Crystal record: MnSb2VO6 (C2/c)

The starting structure is that of BiMnO3 (C2/c), with the Mn on one of its sites replaced by V, and Bi replaced by Sb.

Method
VASP relaxed the atoms and the lattice in PBE+U, with PBE PAW potentials (O, V_pv, Mn_pv, Sb), a 520 eV cutoff, Gaussian smearing of 0.05 eV, U = 3.25 eV on V d, U = 3.9 eV on Mn d and 5×5×2 k-points along the computed cell's own vectors. r2SCAN was run once at that geometry, with no U, from the same starting spins. The spins are collinear and spin–orbit coupling is left out, so no moment has an orbital part. An atom's moment is the part within a sphere round it, so the atoms' moments needn't add up to the cell's. In a test, such moments on V to Ni lay typically 0.2 to 0.4 μB from measured ordered moments. In a test, a search of spin orders like the one below ended with antiparallel spins for three in four known antiferromagnets, and with parallel ones for seven in eight ferromagnets.

Computing times, on virtual CPUs of a shared Intel Xeon server
Method | k-points | Work | Runs | Total CPU time
PBE+U (VASP) | 5×5×2 | 1 cell of 20 atoms, relaxed | 9 | 4 h
r2SCAN (VASP) | 5×5×2 | 1 cell of 20 atoms, fixed geometry | 1 | 63 min
A total includes any relaxation, mostly from another method's geometry, and further runs for band edges, spin states, other properties or references, whose cells and meshes can differ.

A machine-learned potential finds that the relaxed structure, once disturbed, distorts and gains about 17 meV per atom or more. The PBE+U formation energy is against the pure elements, each relaxed by the same method but with no U on V or Mn. It includes the fitted corrections of Wang et al. (2021) that the Materials Project uses: −0.687 eV for each O, −1.700 eV for each V and −1.668 eV for each Mn. In a test on known compounds, such values lay typically 0.05 eV per atom from measured enthalpies, and over 0.18 in one case of ten. It doesn't show whether the crystal is stable against other compounds.

Structure
The crystal is monoclinic, C2/c (No. 15), with a = 9.405 Å, b = 5.950 Å, c = 10.211 Å, β = 106.4°. These and the sites are of the conventional cell, and the computed one has 20 atoms.

Element | Site | Position | Spin moment in PBE+U (μB) | Spin moment in r2SCAN (μB)
O | 8f | 0.0806, 0.1623, 0.6020 | −0.03 | −0.03
O | 8f | 0.3490, 0.0584, 0.1529 | 0.00 | 0.02
O | 8f | 0.1476, 0.0426, 0.3340 | 0.01 | 0.02
V | 4e | 0, 0.2306, 3/4 | 1.16 | 1.21
Mn | 4d | 1/4, 3/4, 0 | 4.59 | 4.46
Sb | 8f | 0.1411, 0.1729, 0.1489 | 0.01 | 0.01

Results
Property | Method and value
Net spin moment of the 20-atom cell | PBE+U gives 12.00 μB, r2SCAN gives 12.00 μB
Formation energy | PBE+U gives −1.968 eV/atom
Volume | PBE+U gives 13.71 Å³ per atom

In PBE+U the state given has parallel spins, and a gap at the computed k-points. Its spins started with sizes of 3 μB on V and 5 μB on Mn. The crystal was first relaxed from a start with parallel spins, and two other patterns of signs were then tried at that geometry. The first state is the one given. The nearest other had antiparallel spins that don't cancel, with a net moment of 2.00 μB for this cell, and lay 11 meV per atom of Mn or V above it. An order that wasn't tried may lie lower. The relaxation kept the symmetry of the atoms and their starting spins. Any distortions of under 0.02 Å were then averaged out.